Relaxed structures: Ba2CdB2O6

A uniaxial stress strained Ba2CdB2O6 along [010]. Positive strain is tensile. The atoms and the rest of the lattice relaxed, so that the only stress is the imposed one.

Ba2CdB2O6 (C2/m), relaxed in r2SCAN+rVV10 (our DFT code):
{"group": "C2/m", "cell": {"a": 9.657, "b": 5.367, "c": 6.493, "beta": 118.72}, "sites": [["B", "4i", 0.0612, 0.5, 0.7573], ["Ba", "4i", 0.2114, 0, 0.6861], ["Cd", "2a", 0, 0, 0], ["O", "4i", 0.2197, 0.5, 0.8246], ["O", "8j", 0.0207, 0.2778, 0.2752]]}

Ba2CdB2O6 (C2/m), +1% uniaxial strain along [010], relaxed in r2SCAN (our DFT code):
{"group": "C2/m", "cell": {"a": 9.663, "b": 5.428, "c": 6.536, "beta": 118.61}, "sites": [["B", "4i", 0.0611, 0.5, 0.759], ["Ba", "4i", 0.2111, 0, 0.687], ["Cd", "2a", 0, 0, 0], ["O", "4i", 0.2194, 0.5, 0.8261], ["O", "8j", 0.0207, 0.2797, 0.2733]]}

Ba2CdB2O6 (C2/m), +1% uniaxial strain along [010], relaxed in PBEsol (our DFT code):
{"group": "C2/m", "cell": {"a": 9.619, "b": 5.388, "c": 6.493, "beta": 118.7}, "sites": [["B", "4i", 0.0584, 0.5, 0.7576], ["Ba", "4i", 0.2102, 0, 0.689], ["Cd", "2a", 0, 0, 0], ["O", "4i", 0.2186, 0.5, 0.8303], ["O", "8j", 0.0248, 0.2777, 0.2778]]}

Ba2CdB2O6 (C2/m), +1% uniaxial strain along [010], relaxed in r2SCAN+rVV10 (our DFT code):
{"group": "C2/m", "cell": {"a": 9.625, "b": 5.421, "c": 6.462, "beta": 118.66}, "sites": [["B", "4i", 0.0619, 0.5, 0.757], ["Ba", "4i", 0.2119, 0, 0.6856], ["Cd", "2a", 0, 0, 0], ["O", "4i", 0.2207, 0.5, 0.8229], ["O", "8j", 0.0199, 0.2796, 0.2744]]}

Ba2CdB2O6 (C2/m), +1% uniaxial strain along [010], relaxed in LDA (SIESTA):
{"group": "C2/m", "cell": {"a": 9.546, "b": 5.367, "c": 6.354, "beta": 118.99}, "sites": [["B", "4i", 0.0609, 0.5, 0.7534], ["Ba", "4i", 0.2127, 0, 0.6877], ["Cd", "2a", 0, 0, 0], ["O", "4i", 0.2218, 0.5, 0.8231], ["O", "8j", 0.0223, 0.277, 0.2792]]}

Ba2CdB2O6 (C2/m), +2% uniaxial strain along [010], relaxed in r2SCAN (our DFT code):
{"group": "C2/m", "cell": {"a": 9.631, "b": 5.482, "c": 6.508, "beta": 118.57}, "sites": [["B", "4i", 0.0618, 0.5, 0.7588], ["Ba", "4i", 0.2116, 0, 0.6867], ["Cd", "2a", 0, 0, 0], ["O", "4i", 0.2205, 0.5, 0.8251], ["O", "8j", 0.0199, 0.2815, 0.2726]]}

Ba2CdB2O6 (C2/m), +2% uniaxial strain along [010], relaxed in PBEsol (our DFT code):
{"group": "C2/m", "cell": {"a": 9.588, "b": 5.441, "c": 6.466, "beta": 118.68}, "sites": [["B", "4i", 0.059, 0.5, 0.7575], ["Ba", "4i", 0.2106, 0, 0.6887], ["Cd", "2a", 0, 0, 0], ["O", "4i", 0.2196, 0.5, 0.8298], ["O", "8j", 0.0242, 0.2794, 0.2772]]}

Ba2CdB2O6 (C2/m), +2% uniaxial strain along [010], relaxed in r2SCAN+rVV10 (our DFT code):
{"group": "C2/m", "cell": {"a": 9.593, "b": 5.475, "c": 6.431, "beta": 118.6}, "sites": [["B", "4i", 0.0627, 0.5, 0.7568], ["Ba", "4i", 0.2124, 0, 0.6852], ["Cd", "2a", 0, 0, 0], ["O", "4i", 0.2217, 0.5, 0.8215], ["O", "8j", 0.019, 0.2813, 0.2735]]}

Ba2CdB2O6 (C2/m), +2% uniaxial strain along [010], relaxed in LDA (SIESTA):
{"group": "C2/m", "cell": {"a": 9.518, "b": 5.42, "c": 6.321, "beta": 118.94}, "sites": [["B", "4i", 0.0616, 0.5, 0.753], ["Ba", "4i", 0.2131, 0, 0.6871], ["Cd", "2a", 0, 0, 0], ["O", "4i", 0.2227, 0.5, 0.821], ["O", "8j", 0.0215, 0.2787, 0.2783]]}

Ba2CdB2O6 (C2/m), +3% uniaxial strain along [010], relaxed in r2SCAN (our DFT code):
{"group": "C2/m", "cell": {"a": 9.599, "b": 5.536, "c": 6.481, "beta": 118.53}, "sites": [["B", "4i", 0.0626, 0.5, 0.7586], ["Ba", "4i", 0.2122, 0, 0.6864], ["Cd", "2a", 0, 0, 0], ["O", "4i", 0.2216, 0.5, 0.8242], ["O", "8j", 0.0192, 0.2832, 0.2718]]}

Ba2CdB2O6 (C2/m), +3% uniaxial strain along [010], relaxed in PBEsol (our DFT code):
{"group": "C2/m", "cell": {"a": 9.556, "b": 5.495, "c": 6.44, "beta": 118.66}, "sites": [["B", "4i", 0.0597, 0.5, 0.7574], ["Ba", "4i", 0.211, 0, 0.6883], ["Cd", "2a", 0, 0, 0], ["O", "4i", 0.2207, 0.5, 0.8294], ["O", "8j", 0.0236, 0.2812, 0.2765]]}

Ba2CdB2O6 (C2/m), +3% uniaxial strain along [010], relaxed in r2SCAN+rVV10 (our DFT code):
{"group": "C2/m", "cell": {"a": 9.562, "b": 5.528, "c": 6.402, "beta": 118.54}, "sites": [["B", "4i", 0.0634, 0.5, 0.7566], ["Ba", "4i", 0.2129, 0, 0.6846], ["Cd", "2a", 0, 0, 0], ["O", "4i", 0.2227, 0.5, 0.8199], ["O", "8j", 0.0182, 0.2831, 0.2727]]}

Ba2CdB2O6 (C2/m), +3% uniaxial strain along [010], relaxed in LDA (SIESTA):
{"group": "C2/m", "cell": {"a": 9.488, "b": 5.473, "c": 6.287, "beta": 118.86}, "sites": [["B", "4i", 0.0623, 0.5, 0.7526], ["Ba", "4i", 0.2136, 0, 0.6863], ["Cd", "2a", 0, 0, 0], ["O", "4i", 0.2235, 0.5, 0.8188], ["O", "8j", 0.0205, 0.2805, 0.2773]]}

Ba2CdB2O6 (C2/m), +3% uniaxial strain along [010], other dimensions held, relaxed in r2SCAN (our DFT code):
{"group": "C2/m", "cell": {"a": 9.697, "b": 5.536, "c": 6.565, "beta": 118.66}, "sites": [["B", "4i", 0.0613, 0.5, 0.7608], ["Ba", "4i", 0.2115, 0, 0.6889], ["Cd", "2a", 0, 0, 0], ["O", "4i", 0.2194, 0.5, 0.8279], ["O", "8j", 0.0201, 0.2829, 0.2707]]}

Ba2CdB2O6 (C2/m), +3% uniaxial strain along [010], other dimensions held, relaxed in PBEsol (our DFT code):
{"group": "C2/m", "cell": {"a": 9.651, "b": 5.495, "c": 6.521, "beta": 118.71}, "sites": [["B", "4i", 0.0586, 0.5, 0.7597], ["Ba", "4i", 0.2103, 0, 0.6902], ["Cd", "2a", 0, 0, 0], ["O", "4i", 0.2184, 0.5, 0.8324], ["O", "8j", 0.0244, 0.2809, 0.2751]]}

Ba2CdB2O6 (C2/m), +3% uniaxial strain along [010], other dimensions held, relaxed in r2SCAN+rVV10 (our DFT code):
{"group": "C2/m", "cell": {"a": 9.656, "b": 5.528, "c": 6.492, "beta": 118.7}, "sites": [["B", "4i", 0.0621, 0.5, 0.7587], ["Ba", "4i", 0.2121, 0, 0.6869], ["Cd", "2a", 0, 0, 0], ["O", "4i", 0.2207, 0.5, 0.8244], ["O", "8j", 0.0193, 0.2827, 0.2718]]}

Ba2CdB2O6 (C2/m), +3% uniaxial strain along [010], other dimensions held, relaxed in LDA (SIESTA):
{"group": "C2/m", "cell": {"a": 9.575, "b": 5.473, "c": 6.387, "beta": 119.04}, "sites": [["B", "4i", 0.0611, 0.5, 0.7552], ["Ba", "4i", 0.2125, 0, 0.6882], ["Cd", "2a", 0, 0, 0], ["O", "4i", 0.2218, 0.5, 0.8241], ["O", "8j", 0.0218, 0.28, 0.2765]]}
